V3ReS8 (Pmm2)

V3ReS8 was built from Mo3ReS8 (Pmm2; itself made from MoS2 by substitution) by replacing Mo by V.

Method
PBE+D3(BJ): plane-wave DFT, gave the structure
r2SCAN+D3(BJ): meta-GGA DFT, relaxed for itself

Computing times, on virtual CPUs of a shared Intel Xeon (Granite Rapids) server
Method | k-points | One run
PBE+D3(BJ) | 9×3×5 | 2.1 min on 2 CPUs
r2SCAN+D3(BJ) | 9×3×5 | 2.3 min on 4 CPUs
One run is the wall time to compute the 12-atom cell from scratch, at fixed geometry with those k-points, plus any analysis of its bands, orbitals and charges, which differs between methods.

The density of states is a broadened average over interpolated bands, and can be 20% or more from the value at the Fermi level itself. The formation energy's elemental references include the S8 molecule. The spins were started parallel, and another order may lie lower.

Structure
{"space_group": "Pmm2 (No. 25)", "abc_angstrom": [3.11, 11.77, 5.398], "angles": [90, 90, 90], "sites": [["S", "2h", 0.5, 0.3737, 0.1664], ["S", "2h", 0.5, 0.1297, 0.8386], ["S", "2g", 0, 0.3735, 0.6664], ["S", "2g", 0, 0.1287, 0.3292], ["V", "1c", 0.5, 0, 0.1673], ["V", "1d", 0.5, 0.5, 0.8331], ["V", "1b", 0, 0.5, 0.3332], ["Re", "1a", 0, 0, 0.6653]]}

Properties
Formation energy (eV/atom): PBE+D3(BJ) gives −0.972
Spin moment per atom (μB): PBE+D3(BJ) gives 0.12, r2SCAN+D3(BJ) gives 0.16
Volume per atom (Å³): PBE+D3(BJ) gives 16.47, r2SCAN+D3(BJ) gives 17.25
Density of states within 0.4 eV of E_F (states/eV per atom): PBE+D3(BJ) gives 0.32, r2SCAN+D3(BJ) gives 0.16

It has no band gap in PBE+D3(BJ), and the states at the Fermi level are mainly V d.